Relaxed structures: Ca6Al2O

One point defect at a time was put into Ca6Al2O: Al vacancy; O interstitial. The perfect cell has 36 atoms. Its lattice was held, and the atoms relaxed.

A neutral Al vacancy in Ca6Al2O (C2/m), 36-atom cell, relaxed in r2SCAN:
35
Lattice="-4.2717 -7.1373 5.7728 4.2717 -7.1373 -5.7728 7.5405 7.1373 5.5988" pbc="T T T"
O 4.262 -7.137 -5.761
Ca 4.236 -3.396 -1.727
Ca 7.145 -1.824 -1.3
Ca 1.184 -1.714 -1.278
Ca 1.141 -8.882 -1.24
Ca 1.141 -5.393 -1.24
O 5.902 -3.575 -0.095
O 0.019 -7.137 0.003
Ca 10.582 -1.763 0.99
Ca 4.725 -5.243 1.208
Ca 4.733 -1.84 1.188
Al 1.864 -10.708 1.429
Al 1.864 -3.566 1.429
Al 7.825 0 1.388
Ca 7.595 -3.557 1.547
Ca 1.727 0 1.562
Ca 1.584 -7.137 1.758
Ca 5.869 -7.137 3.93
Ca -0.035 -3.741 4.046
Ca 5.853 0 3.966
Al 5.688 -3.57 4.148
Al 5.688 3.57 4.148
Al -0.27 -7.137 4.33
Ca 2.915 -1.913 4.438
Ca 2.915 1.913 4.438
Ca -3.087 -5.423 4.494
Ca 2.874 -5.313 4.473
O 1.631 -3.562 5.678
Ca 6.311 -5.374 6.763
Ca 6.289 -1.708 6.827
Ca 6.289 1.708 6.827
Ca 0.461 -5.297 6.961
Ca 0.454 -1.895 6.981
Al 3.457 0 7.054
Ca 3.324 -3.581 7.32

A neutral Al vacancy in Ca6Al2O (C2/m), 36-atom cell, relaxed in PBEsol:
35
Lattice="-4.2302 -7.063 5.7178 4.2302 -7.063 -5.7178 7.4606 7.063 5.5406" pbc="T T T"
O 4.216 -7.063 -5.698
Ca 4.205 -3.375 -1.733
Ca 7.083 -1.806 -1.285
Ca 1.188 -1.697 -1.251
Ca 1.158 -8.787 -1.22
Ca 1.158 -5.339 -1.22
O 5.84 -3.544 -0.098
O 0.028 -7.063 -0.001
Ca 10.454 -1.748 0.969
Ca 4.658 -5.196 1.175
Ca 4.663 -1.818 1.163
Al 1.844 -10.597 1.413
Al 1.844 -3.529 1.413
Al 7.734 0 1.367
Ca 7.504 -3.523 1.546
Ca 1.671 0 1.596
Ca 1.566 -7.063 1.75
Ca 5.815 -7.063 3.874
Ca 5.81 0 3.905
Ca -0.026 -3.688 3.985
Al 5.63 -3.531 4.103
Al 5.63 3.531 4.103
Al -0.265 -7.063 4.281
Ca 2.853 -5.257 4.433
Ca 2.899 -1.886 4.404
Ca 2.899 1.886 4.404
Ca -3.042 -5.366 4.467
O 1.61 -3.519 5.619
Ca 6.224 -5.315 6.687
Ca 6.214 -1.692 6.749
Ca 6.214 1.692 6.749
Ca 0.433 -5.245 6.881
Ca 0.428 -1.867 6.893
Al 3.422 0 6.995
Ca 3.273 -3.54 7.264

A neutral O interstitial in Ca6Al2O (C2/m), 36-atom cell, relaxed in r2SCAN:
{"group": "C2/m", "cell": {"a": 14.363, "b": 14.275, "c": 11.813, "beta": 127.34}, "sites": [["Al", "4i", 0.1231, 0.5, 0.2486], ["Al", "4i", 0.1235, 0, 0.2511], ["Al", "8j", 0.1234, 0.2491, 0.7499], ["Ca", "4i", 0.1094, 0.5, 0.7456], ["Ca", "4i", 0.1112, 0, 0.7521], ["Ca", "8j", 0.1135, 0.2487, 0.2555], ["Ca", "8j", 0.1298, 0.3771, 0.5142], ["Ca", "8j", 0.1381, 0.3804, 0.0144], ["Ca", "8j", 0.1396, 0.1195, 0.0175], ["Ca", "8j", 0.141, 0.1316, 0.5175], ["O", "2d", 0, 0.5, 0.5], ["O", "4f", 0.25, 0.25, 0.5], ["O", "4i", 0.2499, 0.5, 0.9995]]}

A neutral O interstitial in Ca6Al2O (C2/m), 36-atom cell, relaxed in PBEsol:
{"group": "C2/m", "cell": {"a": 14.225, "b": 14.126, "c": 11.692, "beta": 127.36}, "sites": [["Al", "4i", 0.1227, 0.5, 0.2483], ["Al", "4i", 0.1231, 0, 0.2508], ["Al", "8j", 0.1232, 0.2491, 0.7502], ["Ca", "4i", 0.1073, 0.5, 0.7459], ["Ca", "4i", 0.1089, 0, 0.7516], ["Ca", "8j", 0.1111, 0.2486, 0.2552], ["Ca", "8j", 0.1312, 0.377, 0.5168], ["Ca", "8j", 0.1393, 0.3802, 0.0171], ["Ca", "8j", 0.1407, 0.1197, 0.0199], ["Ca", "8j", 0.1421, 0.1313, 0.5201], ["O", "2d", 0, 0.5, 0.5], ["O", "4f", 0.25, 0.25, 0.5], ["O", "4i", 0.25, 0, 0.0002]]}
